Relaxed structures: Si2CN4

Biaxial strain was applied to Si2CN4 in the (010) plane. Positive strain is tensile. The atoms and the rest of the lattice relaxed, so that the only stress is the imposed one.

Si2CN4 (Aea2), -1.5% biaxial strain in the (010) plane, relaxed in HSE06:
{"group": "Aea2", "cell": {"a": 5.403, "b": 13.979, "c": 4.785}, "sites": [["C", "4a", 0, 0, 0.0522], ["N", "8b", 0.021, 0.0854, 0.058], ["N", "8b", 0.1243, 0.2261, 0.6502], ["Si", "8b", 0.0943, 0.2011, 0.9987]]}

Si2CN4 (Aea2), -1.5% biaxial strain in the (010) plane, relaxed in PBEsol:
{"group": "Aea2", "cell": {"a": 5.418, "b": 14.046, "c": 4.792}, "sites": [["C", "4a", 0, 0, 0.0536], ["N", "8b", 0.0201, 0.0857, 0.0601], ["N", "8b", 0.1236, 0.2255, 0.6482], ["Si", "8b", 0.0941, 0.2009, 0.9978]]}

Si2CN4 (Aea2), -1.5% biaxial strain in the (010) plane, relaxed in r2SCAN:
{"group": "Aea2", "cell": {"a": 5.386, "b": 13.991, "c": 4.777}, "sites": [["C", "4a", 0, 0, 0.0538], ["N", "8b", 0.0159, 0.0857, 0.0608], ["N", "8b", 0.1232, 0.225, 0.6479], ["Si", "8b", 0.0936, 0.2007, 0.9974]]}

Si2CN4 (Aea2), -3% biaxial strain in the (010) plane, relaxed in HSE06:
{"group": "Aea2", "cell": {"a": 5.321, "b": 14.036, "c": 4.712}, "sites": [["C", "4a", 0, 0, 0.0575], ["N", "8b", 0.0097, 0.0854, 0.0638], ["N", "8b", 0.1214, 0.2232, 0.6439], ["Si", "8b", 0.091, 0.1995, 0.9966]]}

Si2CN4 (Aea2), -3% biaxial strain in the (010) plane, relaxed in PBEsol:
{"group": "Aea2", "cell": {"a": 5.336, "b": 14.099, "c": 4.719}, "sites": [["C", "4a", 0, 0, 0.0591], ["N", "8b", 0.0081, 0.0857, 0.0662], ["N", "8b", 0.1204, 0.2224, 0.6416], ["Si", "8b", 0.0906, 0.1993, 0.9957]]}

Si2CN4 (Aea2), -3% biaxial strain in the (010) plane, relaxed in r2SCAN:
{"group": "Aea2", "cell": {"a": 5.304, "b": 14.04, "c": 4.704}, "sites": [["C", "4a", 0, 0, 0.0589], ["N", "8b", 0.005, 0.0857, 0.0664], ["N", "8b", 0.1202, 0.2221, 0.6416], ["Si", "8b", 0.0903, 0.1992, 0.9954]]}

Si2CN4 (Aea2), -4.5% biaxial strain in the (010) plane, relaxed in HSE06:
{"group": "Aea2", "cell": {"a": 5.238, "b": 14.081, "c": 4.64}, "sites": [["C", "4a", 0, 0, 0.0625], ["N", "8b", 0.0004, 0.4148, 0.5693], ["N", "8b", 0.118, 0.2203, 0.6374], ["Si", "8b", 0.0877, 0.198, 0.9949]]}

Si2CN4 (Aea2), -4.5% biaxial strain in the (010) plane, relaxed in PBEsol:
{"group": "Aea2", "cell": {"a": 5.253, "b": 14.133, "c": 4.646}, "sites": [["C", "4a", 0, 0, 0.0645], ["N", "8b", 0.003, 0.4144, 0.5721], ["N", "8b", 0.1167, 0.2193, 0.6347], ["Si", "8b", 0.0872, 0.1978, 0.9939]]}

Si2CN4 (Aea2), -4.5% biaxial strain in the (010) plane, relaxed in r2SCAN:
{"group": "Aea2", "cell": {"a": 5.222, "b": 14.083, "c": 4.632}, "sites": [["C", "4a", 0, 0, 0.0638], ["N", "8b", 0.0042, 0.4146, 0.5718], ["N", "8b", 0.1168, 0.2195, 0.6354], ["Si", "8b", 0.0871, 0.1977, 0.9938]]}

Si2CN4 (Aea2), -4.5% biaxial strain in the (010) plane, other dimensions held, relaxed in HSE06:
{"group": "Aea2", "cell": {"a": 5.238, "b": 13.901, "c": 4.64}, "sites": [["C", "4a", 0, 0, 0.0663], ["N", "8b", 0.008, 0.4139, 0.5739], ["N", "8b", 0.1168, 0.2188, 0.6337], ["Si", "8b", 0.0881, 0.1983, 0.9921]]}

Si2CN4 (Aea2), -4.5% biaxial strain in the (010) plane, other dimensions held, relaxed in PBEsol:
{"group": "Aea2", "cell": {"a": 5.253, "b": 13.971, "c": 4.646}, "sites": [["C", "4a", 0, 0, 0.0678], ["N", "8b", 0.01, 0.4136, 0.5762], ["N", "8b", 0.1158, 0.218, 0.6314], ["Si", "8b", 0.0875, 0.198, 0.9914]]}

Si2CN4 (Aea2), -4.5% biaxial strain in the (010) plane, other dimensions held, relaxed in r2SCAN:
{"group": "Aea2", "cell": {"a": 5.222, "b": 13.926, "c": 4.632}, "sites": [["C", "4a", 0, 0, 0.0669], ["N", "8b", 0.0111, 0.4138, 0.5756], ["N", "8b", 0.1159, 0.2181, 0.6324], ["Si", "8b", 0.0874, 0.1979, 0.9915]]}
